Hexagonal Fe2Co7 from first principles

Fe2Co7 was modelled from Fe2Ni7 (P-62m) by replacing Ni by Co.

VASP relaxed the cell in r2SCAN, with PBE PAW potentials (Fe, Co), a 500 eV cutoff, Gaussian smearing of 0.1 eV. A copy was also relaxed with PBEsol (VASP) and the machine-learned potential PET-OMat-S.

Computing times, on virtual CPUs of a shared AMD EPYC server
Method | k-points | One run
r2SCAN (VASP) | 6×6×14 | not given
PBEsol (VASP) | 6×6×14 | not given
PET-OMat-S | n/a | under 1 s on 1 CPU
PBEsol+DMFT (w2dynamics) | 16×6×6 | 11 min on 16 CPUs
One run is the wall time to compute the 9-atom cell from scratch, at fixed geometry with those k-points, plus any analysis of its bands, orbitals and charges, which differs between methods. DMFT's k-points and times are for primitive cells, which can have fewer atoms, and one run covers its bands and all the iterations of its loop.

A machine-learned potential finds that this structure, once disturbed, distorts and gains at least 15 meV per atom. r2SCAN tends to overstate a metal's moments. Bulk Fe2Co7 was computed with parallel spins. At its relaxed geometry under PBEsol, one antiparallel start ends about 110 meV per magnetic atom higher, and no other order was tried. That test may not hold for r2SCAN, which finds much larger moments.

data_Fe2Co7
_symmetry_space_group_name_H-M 'P-62m'
_symmetry_Int_Tables_number 189
_cell_length_a 6.91
_cell_length_b 6.91
_cell_length_c 2.405
_cell_angle_alpha 90
_cell_angle_beta 90
_cell_angle_gamma 120
loop_
_atom_site_label
_atom_site_fract_x
_atom_site_fract_y
_atom_site_fract_z
Fe1 0.3333 0.6667 0
Co1 0 0 0.5
Co2 0 0.3098 0
Co3 0 0.6505 0.5

Property | Method and value
Formation energy (eV/atom) | r2SCAN gives 0.039, PBEsol gives 0.065, PET-OMat-S gives 0.060
Spin moment per atom (μB) | r2SCAN gives 1.98, PBEsol gives 1.70
Volume per atom (Å³) | r2SCAN gives 11.05, PBEsol gives 10.55, PET-OMat-S gives 11.04
Bulk modulus (GPa) | PET-OMat-S gives 130

It has no band gap in r2SCAN, and the states at the Fermi level are mainly Co d. Dynamical mean-field theory (PBEsol+DMFT in w2dynamics; U = 7.3 eV and J = 0.88 eV on Co d; U = 6.6 eV and J = 0.82 eV on Fe d) describes the paramagnet at 600 K. Such results depend on U and J. The paramagnet is a bad metal, in which d electrons of Fe scatter too strongly to form quasiparticles, so it has no mass enhancement. It has unscreened d moments of up to 1.9 μB.

At 0 K, PET-OMat-S finds it unstable, with imaginary vibration at the zone centre (down to 106i cm⁻¹). In r2SCAN it is unstable against its elements.